Crystal record: CuVP2O8 (P21/m)

The starting structure is Materials Project mp-755025.

VASP relaxed the atoms and the lattice in PBE+U, with PBE PAW potentials (O, P, V_pv, Cu), a 520 eV cutoff, Gaussian smearing of 0.05 eV, U = 3.25 eV on V d and 5×4×2 k-points along the computed cell's own vectors. r2SCAN was run once at that geometry, with no U, from the same starting spins. The spins are collinear and spin–orbit coupling is left out, so no moment has an orbital part. An atom's moment is the part within a sphere round it, so the atoms' moments needn't add up to the cell's. In a test, such moments on V to Ni lay typically 0.2 to 0.4 μB from measured ordered moments. In a test, a search of spin orders like the one below ended with antiparallel spins for three in four known antiferromagnets, and with parallel ones for seven in eight ferromagnets.

Computing times, on virtual CPUs of a shared Intel Xeon server
Method | k-points | Work | Runs | Total CPU time
PBE+U (VASP) | 5×4×2 | 1 cell of 24 atoms, relaxed | 8 | 4.2 h
r2SCAN (VASP) | 5×4×2 | 1 cell of 24 atoms, fixed geometry | 1 | 93 min
A total includes any relaxation, mostly from another method's geometry, and further runs for band edges, spin states, other properties or references, whose cells and meshes can differ.

The PBE+U formation energy is against the pure elements, each relaxed by the same method but with no U on V. It includes the fitted corrections of Wang et al. (2021) that the Materials Project uses: −0.687 eV for each O and −1.700 eV for each V. In a test on known compounds, such values lay typically 0.05 eV per atom from measured enthalpies, and over 0.18 in one case of ten. It doesn't show whether the crystal is stable against other compounds.

The crystal is monoclinic (P21/m). Its 24-atom cell in POSCAR format:
CuVP2O8
1.0
4.9196 0 -0.1233
0 5.9647 0
-0.5259 0 10.0126
O P V Cu
16 4 2 2
Direct
0.6704 0.75 0.0604
0.7218 0.25 0.1177
0.2864 0.0356 0.1561
0.2864 0.4644 0.1561
0.729 0.9432 0.3234
0.729 0.5568 0.3234
0.2029 0.75 0.3585
0.1122 0.25 0.4551
0.8878 0.75 0.5449
0.7971 0.25 0.6415
0.271 0.0568 0.6766
0.271 0.4432 0.6766
0.7136 0.5356 0.8439
0.7136 0.9644 0.8439
0.2782 0.75 0.8823
0.3296 0.25 0.9396
0.4118 0.25 0.0915
0.9067 0.75 0.3946
0.0933 0.25 0.6054
0.5882 0.75 0.9085
0.4416 0.75 0.2109
0.5584 0.25 0.7891
0.8641 0.25 0.299
0.1359 0.75 0.701

Spin moments in μB, in the same order of atoms:
PBE+U: −0.01 0.08 −0.03 −0.03 0.04 0.04 0.00 0.06 −0.06 0.00 −0.04 −0.04 0.03 0.03 −0.08 0.01 0.00 0.00 0.00 0.00 1.10 −1.10 0.60 −0.60
r2SCAN: −0.01 0.07 −0.03 −0.03 0.04 0.04 0.01 0.05 −0.05 −0.01 −0.04 −0.04 0.03 0.03 −0.07 0.01 0.00 0.00 0.00 0.00 1.06 −1.06 0.68 −0.68

Net spin moment of the 24-atom cell: PBE+U gives 0.00 μB, r2SCAN gives 0.00 μB
Formation energy: PBE+U gives −2.328 eV/atom
Volume: PBE+U gives 12.23 Å³ per atom

In PBE+U the state given has antiparallel spins that cancel, and a gap at the computed k-points. Its spins started with sizes of 3 μB on V and 1 μB on Cu. The crystal was first relaxed from a start with parallel spins, and two other patterns of signs were then tried at that geometry. The lower lay 9 meV per atom of Cu or V below the first state, so it was relaxed in its turn and is the one given. The first had parallel spins, with a net moment of 4.00 μB for this cell. So small a difference leaves the true order open. The relaxation kept the symmetry of the atoms and their starting spins. Any distortions of under 0.02 Å were then averaged out.